Relaxed structures from a DFT study of 2H-MoSe2 (P63/mmc) with V on 2% of the Mo sites (3.2×10²⁰ cm⁻³); bulk layered crystal, periodic array of neutral dopants, at the undoped r2SCAN+rVV10 lattice

They can include metastable forms, forms that only their symmetry keeps from distorting, and reference structures, such as a clean host or a free molecule. Many lattices were held, and may come from another functional.

A doped cell at another concentration (23 Mo, 48 Se and 1 V atoms, net moment 0.1 μB), relaxed in r2SCAN+rVV10 on the undoped crystal's lattice:
72
Lattice="9.916 -5.725 0 0 -11.45 0 0 0 -13.0926" pbc="T T T"
Se 3.311 -13.358 -11.48
Se 6.616 -13.36 -11.479
Se 4.963 -10.498 -11.48
Se 8.269 -10.494 -11.479
Se 3.307 -7.634 -11.478
Se 6.612 -7.632 -11.479
Se 1.655 -4.768 -11.479
Se 4.961 -4.773 -11.479
Se 0.004 -1.906 -11.478
Se 8.297 -16.204 -11.444
Se 1.626 -10.478 -11.444
Se 0.004 -7.667 -11.444
Mo 4.964 -12.405 -9.821
Mo 8.26 -12.395 -9.821
V 0.004 -9.541 -9.822
Mo 3.32 -9.54 -9.821
Mo 6.614 -9.541 -9.82
Mo 1.662 -6.67 -9.821
Mo 4.959 -6.68 -9.821
Mo 8.263 -6.689 -9.82
Mo 0.004 -3.813 -9.82
Mo 3.309 -3.816 -9.82
Mo 6.603 -3.816 -9.821
Mo 1.661 -0.964 -9.821
Se 8.298 -16.203 -8.199
Se 3.311 -13.357 -8.162
Se 6.617 -13.36 -8.163
Se 1.625 -10.478 -8.199
Se 4.962 -10.498 -8.162
Se 8.269 -10.495 -8.162
Se 0.004 -7.668 -8.198
Se 3.306 -7.634 -8.163
Se 6.612 -7.632 -8.162
Se 1.655 -4.769 -8.161
Se 4.961 -4.773 -8.162
Se 0.004 -1.905 -8.163
Se 1.652 -12.403 -4.935
Se 4.958 -12.404 -4.934
Se 8.264 -12.405 -4.935
Se 0 -9.541 -4.935
Se 3.304 -9.542 -4.935
Se 6.611 -9.542 -4.934
Se 1.652 -6.68 -4.935
Se 4.958 -6.679 -4.934
Se 8.263 -6.678 -4.935
Se 0 -3.817 -4.934
Se 3.305 -3.817 -4.934
Se 6.612 -3.817 -4.935
Mo 6.611 -13.358 -3.275
Mo 1.652 -10.495 -3.275
Mo 4.957 -10.495 -3.275
Mo 8.263 -10.496 -3.275
Mo 0 -7.634 -3.274
Mo 3.305 -7.634 -3.275
Mo 6.611 -7.633 -3.275
Mo 1.653 -4.771 -3.275
Mo 4.959 -4.77 -3.275
Mo 8.264 -4.77 -3.275
Mo 0 -1.907 -3.275
Mo 3.305 -1.908 -3.275
Se 4.958 -12.404 -1.616
Se 8.264 -12.405 -1.614
Se 0 -9.542 -1.614
Se 3.304 -9.542 -1.614
Se 6.611 -9.541 -1.616
Se 1.652 -6.679 -1.614
Se 4.958 -6.679 -1.616
Se 8.263 -6.678 -1.614
Se 0 -3.816 -1.616
Se 3.305 -3.816 -1.615
Se 6.612 -3.817 -1.614
Se 1.652 -0.953 -1.615

A doped cell (49 Mo, 100 Se and 1 V atoms), relaxed in r2SCAN+rVV10 on the undoped crystal's lattice:
150
Lattice="0 0 -13.0926 8.2634 -14.3126 0 -16.5267 0 0" pbc="T T T"
Se -3.306 -13.361 -11.48
Se 0 -13.36 -11.479
Se 3.306 -13.361 -11.48
Se -4.96 -10.497 -11.478
Se -1.653 -10.498 -11.477
Se 1.653 -10.498 -11.477
Se 4.96 -10.497 -11.478
Se -9.913 -7.633 -11.48
Se -6.613 -7.633 -11.48
Se -3.308 -7.633 -11.477
Se 0 -7.633 -11.477
Se 3.308 -7.633 -11.477
Se -11.567 -4.77 -11.479
Se -8.263 -4.77 -11.479
Se -4.96 -4.77 -11.479
Se -1.654 -4.769 -11.477
Se 1.654 -4.769 -11.477
Se -13.22 -1.906 -11.48
Se -9.915 -1.909 -11.479
Se -6.611 -1.909 -11.479
Se -3.307 -1.906 -11.48
Se 0 -1.907 -11.478
Se -6.642 -13.34 -11.443
Se 6.642 -13.34 -11.443
Se -8.263 -10.532 -11.443
V -8.263 -12.404 -9.819
Mo -4.947 -12.403 -9.819
Mo -1.652 -12.408 -9.819
Mo 1.652 -12.408 -9.819
Mo 4.947 -12.403 -9.819
Mo -9.923 -9.533 -9.819
Mo -6.604 -9.533 -9.819
Mo -3.307 -9.543 -9.819
Mo 0 -9.543 -9.819
Mo 3.307 -9.543 -9.819
Mo -11.565 -6.677 -9.819
Mo -8.263 -6.678 -9.819
Mo -4.961 -6.677 -9.819
Mo -1.654 -6.678 -9.819
Mo 1.654 -6.678 -9.819
Mo -13.218 -3.815 -9.819
Mo -9.915 -3.816 -9.819
Mo -6.612 -3.816 -9.819
Mo -3.309 -3.815 -9.819
Mo 0 -3.815 -9.819
Mo -14.87 -0.964 -9.819
Mo -11.567 -0.955 -9.819
Mo -8.263 -0.956 -9.819
Mo -4.959 -0.955 -9.819
Mo -1.657 -0.964 -9.819
Se -3.306 -13.361 -8.159
Se 0 -13.36 -8.16
Se 3.306 -13.361 -8.159
Se -6.642 -13.34 -8.196
Se 6.642 -13.34 -8.196
Se -8.263 -10.532 -8.196
Se -4.96 -10.497 -8.161
Se -1.653 -10.498 -8.162
Se 1.653 -10.498 -8.162
Se 4.96 -10.497 -8.161
Se -9.913 -7.633 -8.159
Se -6.613 -7.633 -8.159
Se -3.308 -7.633 -8.162
Se 0 -7.633 -8.162
Se 3.308 -7.633 -8.162
Se -11.567 -4.77 -8.16
Se -8.263 -4.77 -8.16
Se -4.96 -4.77 -8.16
Se -1.654 -4.769 -8.162
Se 1.654 -4.769 -8.162
Se -13.22 -1.906 -8.159
Se -9.915 -1.909 -8.16
Se -6.611 -1.909 -8.16
Se -3.307 -1.906 -8.159
Se 0 -1.907 -8.161
Se -8.263 -12.404 -4.934
Se -4.959 -12.404 -4.934
Se -1.653 -12.404 -4.933
Se 1.653 -12.404 -4.933
Se 4.959 -12.404 -4.934
Se -9.915 -9.543 -4.934
Se -6.612 -9.543 -4.934
Se -3.306 -9.542 -4.933
Se 0 -9.542 -4.933
Se 3.306 -9.542 -4.933
Se -11.569 -6.68 -4.933
Se -8.263 -6.68 -4.933
Se -4.958 -6.68 -4.933
Se -1.653 -6.679 -4.933
Se 1.653 -6.679 -4.933
Se -13.222 -3.816 -4.933
Se -9.916 -3.817 -4.933
Se -6.61 -3.817 -4.933
Se -3.305 -3.816 -4.933
Se 0 -3.816 -4.933
Se -14.874 -0.953 -4.934
Se -11.569 -0.954 -4.933
Se -8.263 -0.954 -4.933
Se -4.957 -0.954 -4.933
Se -1.652 -0.953 -4.934
Mo -6.611 -13.358 -3.273
Mo -3.306 -13.358 -3.273
Mo 0 -13.358 -3.273
Mo 3.306 -13.358 -3.273
Mo 6.611 -13.358 -3.273
Mo -8.263 -10.497 -3.273
Mo -4.959 -10.496 -3.273
Mo -1.653 -10.496 -3.273
Mo 1.653 -10.496 -3.273
Mo 4.959 -10.496 -3.273
Mo -9.916 -7.635 -3.273
Mo -6.611 -7.635 -3.273
Mo -3.305 -7.634 -3.273
Mo 0 -7.633 -3.273
Mo 3.305 -7.634 -3.273
Mo -11.569 -4.771 -3.273
Mo -8.263 -4.771 -3.273
Mo -4.958 -4.771 -3.273
Mo -1.652 -4.771 -3.273
Mo 1.652 -4.771 -3.273
Mo -13.222 -1.908 -3.273
Mo -9.916 -1.908 -3.273
Mo -6.61 -1.908 -3.273
Mo -3.304 -1.908 -3.273
Mo 0 -1.908 -3.273
Se -8.263 -12.404 -1.613
Se -4.959 -12.404 -1.613
Se -1.653 -12.404 -1.613
Se 1.653 -12.404 -1.613
Se 4.959 -12.404 -1.613
Se -9.915 -9.543 -1.613
Se -6.612 -9.543 -1.613
Se -3.306 -9.542 -1.613
Se 0 -9.542 -1.613
Se 3.306 -9.542 -1.613
Se -11.569 -6.68 -1.613
Se -8.263 -6.68 -1.614
Se -4.958 -6.68 -1.613
Se -1.653 -6.679 -1.613
Se 1.653 -6.679 -1.613
Se -13.222 -3.816 -1.613
Se -9.916 -3.817 -1.614
Se -6.61 -3.817 -1.614
Se -3.305 -3.816 -1.613
Se 0 -3.816 -1.613
Se -14.874 -0.953 -1.613
Se -11.569 -0.954 -1.614
Se -8.263 -0.954 -1.614
Se -4.957 -0.954 -1.614
Se -1.652 -0.953 -1.613
